Relaxed structures: Zr2Fe3Ga

In Zr2Fe3Ga, one Ga atom in 6 was replaced by Zn or Sn. All runs used one cell of 36 atoms, in which the atoms and the lattice relaxed.

Zr2Fe3Ga (P63/mmc), spin-polarized, relaxed in PBEsol:
{"group": "P6_3/mmc", "cell": {"a": 4.951, "c": 8.052}, "sites": [["Fe", "6h", 0.1729, 0.3459, 0.25], ["Ga", "2a", 0, 0, 0], ["Zr", "4f", "1/3", "2/3", 0.5661]]}

Zn substituting for Ga in Zr2Fe3Ga (P63/mmc), 1 in 6, spin-polarized, relaxed in PBEsol:
{"group": "P-31m", "cell": {"a": 8.568, "c": 8.053}, "sites": [["Fe", "6k", 0, 0.1722, 0.2495], ["Fe", "12l", 0.1602, 0.4936, 0.2501], ["Ga", "1a", 0, 0, 0], ["Ga", "2c", "1/3", "2/3", 0], ["Ga", "2d", "1/3", "2/3", 0.5], ["Zn", "1b", 0, 0, 0.5], ["Zr", "6k", 0, 0.3329, 0.5659], ["Zr", "6k", 0, 0.3336, 0.9337]]}

Sn substituting for Ga in Zr2Fe3Ga (P63/mmc), 1 in 6, spin-polarized, relaxed in PBEsol:
{"group": "P-31m", "cell": {"a": 8.614, "c": 8.1}, "sites": [["Fe", "6k", 0, 0.1778, 0.2432], ["Fe", "12l", 0.1607, 0.4948, 0.2498], ["Ga", "1a", 0, 0, 0], ["Ga", "2c", "1/3", "2/3", 0], ["Ga", "2d", "1/3", "2/3", 0.5], ["Sn", "1b", 0, 0, 0.5], ["Zr", "6k", 0, 0.3335, 0.9344], ["Zr", "6k", 0, 0.3376, 0.5679]]}
